Relaxed structures: WMo7N8

A uniaxial stress strained WMo7N8 along [100]. Positive strain is tensile. Indices refer to the conventional cell of the ordered crystal (P2/m). On the hexagonal axes of the simpler crystal in which Mo and W aren't told apart, [100] is of the type <10-10>. The atoms and the rest of the lattice relaxed, so that the only stress is the imposed one.

WMo7N8 (P2/m), +1% uniaxial strain along [100], relaxed in PBE (VASP):
{"group": "P2/m", "cell": {"a": 5.007, "b": 2.849, "c": 11.417, "beta": 90.0}, "sites": [["Mo", "1a", 0, 0, 0], ["Mo", "1c", 0, 0, 0.5], ["Mo", "1h", 0.5, 0.5, 0.5], ["Mo", "2m", 0.0011, 0, 0.7497], ["Mo", "2n", 0.4997, 0.5, 0.7489], ["N", "2m", 0.3318, 0, 0.3712], ["N", "2m", 0.3343, 0, 0.1288], ["N", "2n", 0.1675, 0.5, 0.629], ["N", "2n", 0.1702, 0.5, 0.8709], ["W", "1e", 0.5, 0.5, 0]]}

WMo7N8 (P2/m), +2% uniaxial strain along [100], relaxed in PBE (VASP):
{"group": "P2/m", "cell": {"a": 5.056, "b": 2.842, "c": 11.393, "beta": 90.01}, "sites": [["Mo", "1a", 0, 0, 0], ["Mo", "1c", 0, 0, 0.5], ["Mo", "1h", 0.5, 0.5, 0.5], ["Mo", "2m", 0.0021, 0, 0.7497], ["Mo", "2n", 0.4994, 0.5, 0.2511], ["N", "2m", 0.3304, 0, 0.3713], ["N", "2m", 0.333, 0, 0.1288], ["N", "2n", 0.1689, 0.5, 0.6289], ["N", "2n", 0.1717, 0.5, 0.871], ["W", "1e", 0.5, 0.5, 0]]}

WMo7N8 (P2/m), +3% uniaxial strain along [100], relaxed in PBE (VASP):
{"group": "P2/m", "cell": {"a": 5.106, "b": 2.835, "c": 11.369, "beta": 90.02}, "sites": [["Mo", "1a", 0, 0, 0], ["Mo", "1c", 0, 0, 0.5], ["Mo", "1h", 0.5, 0.5, 0.5], ["Mo", "2m", 0.0033, 0, 0.7497], ["Mo", "2n", 0.4985, 0.5, 0.2511], ["N", "2m", 0.329, 0, 0.3713], ["N", "2m", 0.3319, 0, 0.1287], ["N", "2n", 0.1702, 0.5, 0.6289], ["N", "2n", 0.1731, 0.5, 0.871], ["W", "1e", 0.5, 0.5, 0]]}

WMo7N8 (P2/m), +3% uniaxial strain along [100], other dimensions held, relaxed in PBE (VASP):
{"group": "P2/m", "cell": {"a": 5.106, "b": 2.857, "c": 11.439, "beta": 90.0}, "sites": [["Mo", "1a", 0, 0, 0], ["Mo", "1c", 0, 0, 0.5], ["Mo", "1h", 0.5, 0.5, 0.5], ["Mo", "2m", 0.0027, 0, 0.2503], ["Mo", "2n", 0.4991, 0.5, 0.7489], ["N", "2m", 0.33, 0, 0.6289], ["N", "2m", 0.3329, 0, 0.8713], ["N", "2n", 0.1692, 0.5, 0.3709], ["N", "2n", 0.1722, 0.5, 0.1291], ["W", "1e", 0.5, 0.5, 0]]}
